Relaxed structures: NaMnF4

Biaxial strain was applied to NaMnF4 in the (001) plane. Positive strain is tensile. The atoms and the rest of the lattice relaxed, so that the only stress is the imposed one.

NaMnF4 (P21/c), spin-polarized, relaxed in PBE (VASP):
{"group": "P2_1/c", "cell": {"a": 5.821, "b": 4.999, "c": 5.902, "beta": 108.66}, "sites": [["F", "4e", 0.1199, 0.7374, 0.8365], ["F", "4e", 0.3055, 0.1495, 0.1139], ["Mn", "2a", 0, 0, 0], ["Na", "2d", 0.5, 0, 0.5]]}

NaMnF4 (P21/c), +1% biaxial strain in the (001) plane, spin-polarized, relaxed in PBE (VASP):
{"group": "P2_1/c", "cell": {"a": 5.88, "b": 5.048, "c": 5.862, "beta": 108.82}, "sites": [["F", "4e", 0.1193, 0.7376, 0.8377], ["F", "4e", 0.3028, 0.1494, 0.1131], ["Mn", "2a", 0, 0, 0], ["Na", "2d", 0.5, 0, 0.5]]}

NaMnF4 (P21/c), +2% biaxial strain in the (001) plane, spin-polarized, relaxed in PBE (VASP):
{"group": "P2_1/c", "cell": {"a": 5.938, "b": 5.098, "c": 5.824, "beta": 109.0}, "sites": [["F", "4e", 0.1182, 0.7378, 0.8388], ["F", "4e", 0.3004, 0.1486, 0.1123], ["Mn", "2a", 0, 0, 0], ["Na", "2d", 0.5, 0, 0.5]]}

NaMnF4 (P21/c), +3% biaxial strain in the (001) plane, spin-polarized, relaxed in PBE (VASP):
{"group": "P2_1/c", "cell": {"a": 5.996, "b": 5.148, "c": 5.791, "beta": 109.18}, "sites": [["F", "4e", 0.1171, 0.7381, 0.84], ["F", "4e", 0.2982, 0.1476, 0.1118], ["Mn", "2a", 0, 0, 0], ["Na", "2d", 0.5, 0, 0.5]]}

NaMnF4 (P21/c), +3% biaxial strain in the (001) plane, other dimensions held, spin-polarized, relaxed in PBE (VASP):
{"group": "P2_1/c", "cell": {"a": 5.996, "b": 5.148, "c": 5.921, "beta": 109.19}, "sites": [["F", "4e", 0.1156, 0.7415, 0.8397], ["F", "4e", 0.2991, 0.1448, 0.1144], ["Mn", "2a", 0, 0, 0], ["Na", "2d", 0.5, 0, 0.5]]}
